Crystal record: W2MoS4Se2 (Cm)

The starting structure is that of WS2 (R3m), with 1/3 of the W replaced by Mo and 1/3 of the S replaced by Se in one ordered arrangement.

How was it computed?
PBE+D3(BJ): plane-wave DFT (our DFT code), gave the structure
HSE06@PBE: hybrid DFT (GPAW), at the PBE+D3(BJ) geometry
GLLB-SC: DFT with a model potential (GPAW), at the PBE+D3(BJ) geometry

Computing times, on virtual CPUs of a shared Intel Xeon (Granite Rapids) server
Method | k-points | One run
PBE+D3(BJ) (our DFT code) | 10×10×4 | not given
GLLB-SC (GPAW) | 10×10×4 | 6.1 min on 4 CPUs
HSE06@PBE (GPAW) | 6×6×2 | 9.1 min on 6 CPUs
One run is the wall time to compute the 9-atom cell from scratch, at fixed geometry with those k-points, plus any analysis of its bands, orbitals and charges, which differs between methods.

Spin-orbit coupling is left out of the properties listed below, though the crystal holds W. The formation energy's elemental references include the S8 molecule.

Where are the atoms?
data_W2MoS4Se2
_symmetry_space_group_name_H-M 'Cm'
_symmetry_Int_Tables_number 8
_cell_length_a 12.54
_cell_length_b 3.199
_cell_length_c 9.581
_cell_angle_alpha 90
_cell_angle_beta 121.15
_cell_angle_gamma 90
loop_
_atom_site_label
_atom_site_fract_x
_atom_site_fract_y
_atom_site_fract_z
S1 0.1082 0 0.4716
S2 0.3312 0 0.4121
S3 0.445 0 0.1437
S4 0.6678 0 0.0846
Se1 0.7682 0 0.812
Se2 0.0075 0 0.7443
Mo1 0.6659 0 0.3341
W1 0.3289 0 0.6607
W2 0.0025 0 0.0057

Mo has 6 S at 2.40 to 2.41 Å.

What does the calculation predict?
Property | Method and value
Band gap (eV) | PBE+D3(BJ) gives 0.88, HSE06@PBE gives 1.34, GLLB-SC gives 1.36
Formation energy (eV/atom) | PBE+D3(BJ) gives −0.843
Volume per atom (Å³) | PBE+D3(BJ) gives 18.28
Harmonic-mean hole mass (m_e) | PBE+D3(BJ) gives 0.73

In PBE+D3(BJ) the gap is indirect; the valence edge is mainly W d and Mo d.